Relaxed structures: CaNiC2

In CaNiC2, every Ni atom was replaced by Cu or Au. Each began in the structure of CaNiC2, and the atoms and the lattice relaxed within its symmetry.

CaNiC2 (Amm2), relaxed in vdW-DF3-opt1 (Quantum ESPRESSO):
{"group": "Amm2", "cell": {"a": 3.621, "b": 4.515, "c": 5.98}, "sites": [["C", "4e", 0.5, 0.1477, 0.3096], ["Ca", "2a", 0, 0, 0.9999], ["Ni", "2b", 0.5, 0, 0.6216]]}

CaNiC2 (Amm2), relaxed in r2SCAN+rVV10 (our DFT code):
{"group": "Amm2", "cell": {"a": 3.649, "b": 4.51, "c": 5.988}, "sites": [["C", "4e", 0.5, 0.1473, 0.3102], ["Ca", "2a", 0, 0, 0.0003], ["Ni", "2b", 0.5, 0, 0.62]]}

CaNiC2 (Amm2), relaxed in HSE03 (our DFT code):
{"group": "Amm2", "cell": {"a": 3.652, "b": 4.52, "c": 6.044}, "sites": [["C", "4e", 0.5, 0.1457, 0.3122], ["Ca", "2a", 0, 0, 0.9986], ["Ni", "2b", 0.5, 0, 0.6178]]}

CaNiC2 (Amm2), relaxed in HSE06 (our DFT code):
{"group": "Amm2", "cell": {"a": 3.65, "b": 4.52, "c": 6.042}, "sites": [["C", "4e", 0.5, 0.1456, 0.3123], ["Ca", "2a", 0, 0, 0.9986], ["Ni", "2b", 0.5, 0, 0.6176]]}

CaCuC2 (Amm2), relaxed in PBEsol (our DFT code):
{"group": "Amm2", "cell": {"a": 3.679, "b": 4.575, "c": 6.04}, "sites": [["C", "4e", 0.5, 0.1453, 0.3039], ["Ca", "2a", 0, 0, 0.0071], ["Cu", "2b", 0.5, 0, 0.6259]]}

CaCuC2 (Amm2), relaxed in vdW-DF3-opt1 (Quantum ESPRESSO):
{"group": "Amm2", "cell": {"a": 3.654, "b": 4.58, "c": 6.079}, "sites": [["C", "4e", 0.5, 0.1452, 0.3043], ["Ca", "2a", 0, 0, 0.006], ["Cu", "2b", 0.5, 0, 0.626]]}

CaCuC2 (Amm2), relaxed in r2SCAN+rVV10 (our DFT code):
{"group": "Amm2", "cell": {"a": 3.7, "b": 4.581, "c": 6.089}, "sites": [["C", "4e", 0.5, 0.1442, 0.3041], ["Ca", "2a", 0, 0, 0.0064], ["Cu", "2b", 0.5, 0, 0.6261]]}

CaCuC2 (Amm2), relaxed in HSE03 (our DFT code):
{"group": "Amm2", "cell": {"a": 3.762, "b": 4.633, "c": 6.125}, "sites": [["C", "4e", 0.5, 0.141, 0.3021], ["Ca", "2a", 0, 0, 0.0073], ["Cu", "2b", 0.5, 0, 0.6293]]}

CaCuC2 (Amm2), relaxed in HSE06 (our DFT code):
{"group": "Amm2", "cell": {"a": 3.763, "b": 4.633, "c": 6.12}, "sites": [["C", "4e", 0.5, 0.1408, 0.3019], ["Ca", "2a", 0, 0, 0.0075], ["Cu", "2b", 0.5, 0, 0.6295]]}

CaAuC2 (Amm2), relaxed in PBEsol (our DFT code):
{"group": "Amm2", "cell": {"a": 3.699, "b": 4.782, "c": 6.566}, "sites": [["Au", "2b", 0.5, 0, 0.623], ["C", "4e", 0.5, 0.1394, 0.3042], ["Ca", "2a", 0, 0, 0.0093]]}

CaAuC2 (Amm2), relaxed in vdW-DF3-opt1 (Quantum ESPRESSO):
{"group": "Amm2", "cell": {"a": 3.662, "b": 4.802, "c": 6.645}, "sites": [["Au", "2b", 0.5, 0, 0.6237], ["C", "4e", 0.5, 0.1387, 0.3047], ["Ca", "2a", 0, 0, 0.0076]]}

CaAuC2 (Amm2), relaxed in r2SCAN+rVV10 (our DFT code):
{"group": "Amm2", "cell": {"a": 3.701, "b": 4.791, "c": 6.638}, "sites": [["Au", "2b", 0.5, 0, 0.6234], ["C", "4e", 0.5, 0.1382, 0.3048], ["Ca", "2a", 0, 0, 0.0078]]}

CaAuC2 (Amm2), relaxed in HSE03 (our DFT code):
{"group": "Amm2", "cell": {"a": 3.848, "b": 4.856, "c": 6.534}, "sites": [["Au", "2b", 0.5, 0, 0.628], ["C", "4e", 0.5, 0.1345, 0.3001], ["Ca", "2a", 0, 0, 0.0125]]}

CaAuC2 (Amm2), relaxed in HSE06 (our DFT code):
{"group": "Amm2", "cell": {"a": 3.85, "b": 4.863, "c": 6.519}, "sites": [["Au", "2b", 0.5, 0, 0.6287], ["C", "4e", 0.5, 0.1341, 0.2995], ["Ca", "2a", 0, 0, 0.013]]}

CaAuC2 (Amm2), held on the lattice of CaNiC2, relaxed in r2SCAN (our DFT code):
{"group": "Amm2", "cell": {"a": 3.673, "b": 4.517, "c": 6.001}, "sites": [["Au", "2b", 0.5, 0, 0.6216], ["C", "4e", 0.5, 0.145, 0.3031], ["Ca", "2a", 0, 0, 0.0128]]}

CaAuC2 (Amm2), held on the lattice of CaNiC2, relaxed in PBEsol (our DFT code):
{"group": "Amm2", "cell": {"a": 3.64, "b": 4.505, "c": 5.939}, "sites": [["Au", "2b", 0.5, 0, 0.6216], ["C", "4e", 0.5, 0.1461, 0.3028], ["Ca", "2a", 0, 0, 0.0135]]}

CaAuC2 (Amm2), held on the lattice of CaNiC2, relaxed in vdW-DF3-opt1 (Quantum ESPRESSO):
{"group": "Amm2", "cell": {"a": 3.621, "b": 4.515, "c": 5.98}, "sites": [["Au", "2b", 0.5, 0, 0.6219], ["C", "4e", 0.5, 0.1457, 0.303], ["Ca", "2a", 0, 0, 0.0128]]}

CaAuC2 (Amm2), held on the lattice of CaNiC2, relaxed in r2SCAN+rVV10 (our DFT code):
{"group": "Amm2", "cell": {"a": 3.649, "b": 4.51, "c": 5.988}, "sites": [["Au", "2b", 0.5, 0, 0.6215], ["C", "4e", 0.5, 0.1453, 0.3033], ["Ca", "2a", 0, 0, 0.0126]]}

CaAuC2 (Amm2), held on the lattice of CaNiC2, relaxed in HSE03 (our DFT code):
{"group": "Amm2", "cell": {"a": 3.653, "b": 4.52, "c": 6.044}, "sites": [["Au", "2b", 0.5, 0, 0.6212], ["C", "4e", 0.5, 0.1443, 0.3036], ["Ca", "2a", 0, 0, 0.0124]]}

CaAuC2 (Amm2), held on the lattice of CaNiC2, relaxed in HSE06 (our DFT code):
{"group": "Amm2", "cell": {"a": 3.65, "b": 4.52, "c": 6.041}, "sites": [["Au", "2b", 0.5, 0, 0.6212], ["C", "4e", 0.5, 0.1442, 0.3035], ["Ca", "2a", 0, 0, 0.0124]]}
